W3ZrS4Se4 (P-6m2)

W3ZrS4Se4 was derived from W3MoS4Se4 (P-6m2; itself made from WSe2 by substitution) by replacing Mo by Zr.

Method
PBE+D3(BJ): plane-wave DFT (VASP), gave the structure

Computing times, on virtual CPUs of a shared server
Method | k-points | One run
PBE+D3(BJ) (VASP) | 12×12×2 | 4.3 min on 6 CPUs
One run is the wall time to compute the 12-atom cell from scratch, at fixed geometry with those k-points, plus any analysis of its bands, orbitals and charges, which differs between methods.

The density of states is a broadened average over interpolated bands, and can be 20% or more from the value at the Fermi level itself. The formation energy's elemental references include the S8 molecule.

Structure
The crystal is hexagonal (P-6m2). Its primitive cell in extended XYZ format, in Å:
12
Lattice="1.6391 2.8389 0 -3.2781 0 0 0 0 25.0402" pbc="T T T"
S 0 0 7.715
S 0 0 4.65
S 0 0 20.39
S 0 0 17.325
Se 0 1.893 1.687
Se 0 1.893 23.354
Se 0 1.893 14.362
Se 0 1.893 10.678
Zr 0 0 12.52
W 0 1.893 6.182
W 0 0 0
W 0 1.893 18.858

Properties
Property | PBE+D3(BJ)
Formation energy (eV/atom) | −0.814
Volume per atom (Å³) | 19.42
Density of states within 0.4 eV of E_F (states/eV per atom) | 0.23

It has no band gap in PBE+D3(BJ), and the states at the Fermi level are mainly Se p and Zr d.